MgHg2SSe2 (P3m1)

This crystal was built from MgCd2SSe2 (P3m1; itself made from CdSe by substitution) by replacing Cd by Hg.

How was it computed?
The geometry is from r2SCAN (VASP, 450 eV cutoff) under symmetry constraints. Single-point runs followed with the hybrid HSE06 (VASP). Values from PBEsol (VASP) follow a separate relaxation.

Computing times, on virtual CPUs of a shared Intel Xeon server
Method | k-points | One run
r2SCAN (VASP) | 12×12×4 | not given
r2SCAN (GPAW) | 12×12×4 | 2.6 min on 8 CPUs
PBEsol (VASP) | 12×12×4 | not given
TASK (VASP) | 12×12×4 | not given
HSE06 (VASP) | 12×12×4 | not given
One run is the wall time to compute the 6-atom cell from scratch, at fixed geometry with those k-points, plus any analysis of its bands, orbitals and charges, which differs between methods. HSE06 (VASP) takes its exact exchange from every second k-point along each axis.

A machine-learned potential finds that this structure, once disturbed, distorts and gains at least 109 meV per atom. The formation energy's elemental references include the S8 molecule. HSE06 tends to make a metal's bands too wide and its moments too large, so a GGA is often nearer to measurement. The density of states is a broadened average over interpolated bands, and can be 20% or more from the value at the Fermi level itself.

Where are the atoms?
data_MgHg2SSe2
_symmetry_space_group_name_H-M 'P3m1'
_symmetry_Int_Tables_number 156
_cell_length_a 3.947
_cell_length_b 3.947
_cell_length_c 9.747
_cell_angle_alpha 90
_cell_angle_beta 90
_cell_angle_gamma 120
loop_
_atom_site_label
_atom_site_fract_x
_atom_site_fract_y
_atom_site_fract_z
Mg1 0.3333 0.6667 0.6793
S1 0.6667 0.3333 0.815
Se1 0.3333 0.6667 0.161
Se2 0 0 0.5152
Hg1 0 0 0.9898
Hg2 0.6667 0.3333 0.3396

What does the calculation predict?
Method | Formation energy (eV/atom) | Volume per atom (Å³) | Density of states at E_F (states/eV per atom)
r2SCAN | −0.519 | 21.92 | 0.35
HSE06 | n/a | n/a | 0.20
PBEsol | −0.456 | 21.35 | 0.41

It has no band gap in r2SCAN. It has none in HSE06 either. In GPAW, r2SCAN gives a formation energy of −0.564 eV/atom. Local-orbital WC in the program SIESTA disagrees on the formation energy, giving −0.689 eV/atom.

What is known of its stability?
At 0 K, the machine-learned potential PET-OMat-S finds it unstable, with imaginary vibration at the zone centre (down to 72i cm⁻¹).